Relaxed structures: BeInAlSe4

In BeInAlSe4, a fraction x of the Se atoms was replaced by S. Every composition used one cell of 7 atoms with 4 of these sites, and the atoms and the lattice relaxed.

BeInAlSe4 (I-4), relaxed in r2SCAN+rVV10 (our DFT code):
{"group": "I-4", "cell": {"a": 5.593, "c": 10.673}, "sites": [["Al", "2c", 0, 0.5, 0.25], ["Be", "2a", 0, 0, 0], ["In", "2d", 0, 0.5, 0.75], ["Se", "8g", 0.2286, 0.2597, 0.1078]]}

BeInAlSe4 (I-4), relaxed in mBEEF (VASP):
{"group": "I-4", "cell": {"a": 5.66, "c": 10.758}, "sites": [["Al", "2c", 0, 0.5, 0.25], ["Be", "2a", 0, 0, 0], ["In", "2d", 0, 0.5, 0.75], ["Se", "8g", 0.2211, 0.2534, 0.1111]]}

BeInAlSe3S (P1), relaxed in PBEsol (our DFT code):
7
Lattice="2.7506 -2.7669 5.209 -2.8106 2.8057 5.2613 -2.7086 -2.7638 -5.2295" pbc="T T T"
Se -4.073 -1.235 -1.048
Se -1.287 -1.439 1.113
Al 0.039 -2.733 2.642
In -2.788 0.008 2.646
S 1.369 -1.548 4.055
Be 2.699 -2.729 5.174
Se -1.515 -1.265 6.35

BeInAlSe3S (P1), relaxed in r2SCAN+rVV10 (our DFT code):
7
Lattice="2.7568 -2.7762 5.2327 -2.8148 2.8103 5.2816 -2.7184 -2.7719 -5.2508" pbc="T T T"
Se -4.09 -1.23 -1.08
Se -1.277 -1.438 1.14
Al 0.039 -2.743 2.654
In -2.795 0.003 2.657
S 1.375 -1.562 4.055
Be 2.705 -2.737 5.197
Se -1.529 -1.283 6.399

BeInAlSe3S (P1), relaxed in mBEEF (VASP):
7
Lattice="2.7863 -2.7995 5.2709 -2.8526 2.8499 5.3326 -2.7447 -2.8082 -5.2975" pbc="T T T"
Se -4.167 -1.206 -1.115
Se -1.257 -1.417 1.185
Al 0.04 -2.768 2.677
In -2.822 0.019 2.678
S 1.427 -1.615 4.042
Be 2.733 -2.765 5.233
Se -1.601 -1.321 6.49

BeInAlSe3S (P1), relaxed in HSE06 (VASP):
7
Lattice="2.7682 -2.7871 5.2432 -2.8373 2.8335 5.3044 -2.7265 -2.7919 -5.2678" pbc="T T T"
Se -4.128 -1.219 -1.09
Se -1.27 -1.423 1.158
Al 0.038 -2.756 2.66
In -2.811 0.008 2.669
S 1.4 -1.585 4.045
Be 2.717 -2.75 5.206
Se -1.565 -1.299 6.435

BeInAlSe2S2 (C2), relaxed in PBEsol (our DFT code):
{"group": "C2", "cell": {"a": 7.62, "b": 10.291, "c": 5.458, "beta": 133.96}, "sites": [["Al", "2b", 0, 0.2434, 0.5], ["Be", "2a", 0, 0.0064, 0], ["In", "2b", 0, 0.7477, 0.5], ["S", "4c", 0.2172, 0.1076, 0.4657], ["Se", "4c", 0.2329, 0.3937, 0.9672]]}

BeInAlSe2S2 (C2), relaxed in LDA (VASP):
{"group": "C2", "cell": {"a": 7.548, "b": 10.204, "c": 5.409, "beta": 133.97}, "sites": [["Al", "2b", 0, 0.2434, 0.5], ["Be", "2a", 0, 0.0064, 0], ["In", "2b", 0, 0.7476, 0.5], ["S", "4c", 0.2189, 0.1066, 0.4685], ["Se", "4c", 0.2316, 0.3947, 0.9679]]}

BeInAlSe2S2 (C2), relaxed in r2SCAN+rVV10 (our DFT code):
{"group": "C2", "cell": {"a": 7.653, "b": 10.33, "c": 5.471, "beta": 133.99}, "sites": [["Al", "2b", 0, 0.2434, 0.5], ["Be", "2a", 0, 0.0065, 0], ["In", "2b", 0, 0.7474, 0.5], ["S", "4c", 0.2157, 0.1097, 0.4639], ["Se", "4c", 0.2349, 0.3917, 0.9668]]}

BeInAlSe2S2 (C2), relaxed in mBEEF (VASP):
{"group": "C2", "cell": {"a": 7.728, "b": 10.424, "c": 5.524, "beta": 133.93}, "sites": [["Al", "2b", 0, 0.2432, 0.5], ["Be", "2a", 0, 0.0069, 0], ["In", "2b", 0, 0.7473, 0.5], ["S", "4c", 0.2091, 0.1131, 0.4521], ["Se", "4c", 0.2414, 0.3882, 0.966]]}

BeInAlSe2S2 (C2), relaxed in HSE06 (VASP):
{"group": "C2", "cell": {"a": 7.682, "b": 10.37, "c": 5.496, "beta": 133.94}, "sites": [["Al", "2b", 0, 0.2433, 0.5], ["Be", "2a", 0, 0.0069, 0], ["In", "2b", 0, 0.7473, 0.5], ["S", "4c", 0.2129, 0.111, 0.4579], ["Se", "4c", 0.2382, 0.3902, 0.967]]}

BeInAlSeS3 (P1), relaxed in PBEsol (our DFT code):
7
Lattice="2.723 -2.7037 5.1083 -2.6553 2.6556 5.0471 -2.768 -2.7005 -5.0829" pbc="T T T"
S -4.058 -1.228 -1.169
Be -5.378 -0.078 -0.005
S -1.174 -1.384 1.097
Al -0.032 -2.736 2.519
In -2.682 -0.019 2.51
Se 1.28 -1.449 4.057
S -1.48 -1.397 6.173

BeInAlSeS3 (P1), relaxed in r2SCAN+rVV10 (our DFT code):
7
Lattice="2.7333 -2.7095 5.1239 -2.6672 2.6674 5.0666 -2.7747 -2.7087 -5.1015" pbc="T T T"
S -4.075 -1.221 -1.187
Be -5.395 -0.076 -0.003
S -1.172 -1.382 1.12
Al -0.033 -2.741 2.526
In -2.691 -0.012 2.517
Se 1.294 -1.464 4.046
S -1.495 -1.397 6.213

BeInAlSeS3 (P1), relaxed in mBEEF (VASP):
7
Lattice="2.7675 -2.7371 5.1704 -2.6901 2.689 5.1042 -2.809 -2.7304 -5.145" pbc="T T T"
S -4.154 -1.194 -1.238
Be -5.454 -0.076 -0.006
S -1.145 -1.368 1.166
Al -0.031 -2.768 2.549
In -2.716 -0.012 2.531
Se 1.345 -1.516 4.049
S -1.539 -1.444 6.298

BeInAlSeS3 (P1), relaxed in HSE06 (VASP):
7
Lattice="2.7509 -2.7262 5.1451 -2.6736 2.6742 5.0768 -2.7939 -2.7171 -5.1176" pbc="T T T"
S -4.116 -1.21 -1.212
Be -5.421 -0.076 -0.007
S -1.158 -1.374 1.139
Al -0.031 -2.756 2.536
In -2.703 -0.015 2.521
Se 1.321 -1.491 4.051
S -1.509 -1.429 6.245

BeInAlS4 (I-4), relaxed in PBEsol (our DFT code):
{"group": "I-4", "cell": {"a": 5.357, "c": 9.987}, "sites": [["Al", "2c", 0, 0.5, 0.25], ["Be", "2a", 0, 0, 0], ["In", "2d", 0, 0.5, 0.75], ["S", "8g", 0.2213, 0.2548, 0.1084]]}

BeInAlS4 (I-4), relaxed in LDA (VASP):
{"group": "I-4", "cell": {"a": 5.303, "c": 9.905}, "sites": [["Al", "2c", 0, 0.5, 0.25], ["Be", "2a", 0, 0, 0], ["In", "2d", 0, 0.5, 0.75], ["S", "8g", 0.2234, 0.2563, 0.1073]]}

BeInAlS4 (I-4), relaxed in r2SCAN+rVV10 (our DFT code):
{"group": "I-4", "cell": {"a": 5.373, "c": 10.019}, "sites": [["Al", "2c", 0, 0.5, 0.25], ["Be", "2a", 0, 0, 0], ["In", "2d", 0, 0.5, 0.75], ["S", "8g", 0.2197, 0.2541, 0.1102]]}

BeInAlS4 (I-4), relaxed in mBEEF (VASP):
{"group": "I-4", "cell": {"a": 5.421, "c": 10.105}, "sites": [["Al", "2c", 0, 0.5, 0.25], ["Be", "2a", 0, 0, 0], ["In", "2d", 0, 0.5, 0.75], ["S", "8g", 0.2133, 0.2486, 0.1137]]}

BeInAlS4 (I-4), relaxed in HSE06 (VASP):
{"group": "I-4", "cell": {"a": 5.396, "c": 10.052}, "sites": [["Al", "2c", 0, 0.5, 0.25], ["Be", "2a", 0, 0, 0], ["In", "2d", 0, 0.5, 0.75], ["S", "8g", 0.2168, 0.2508, 0.1116]]}
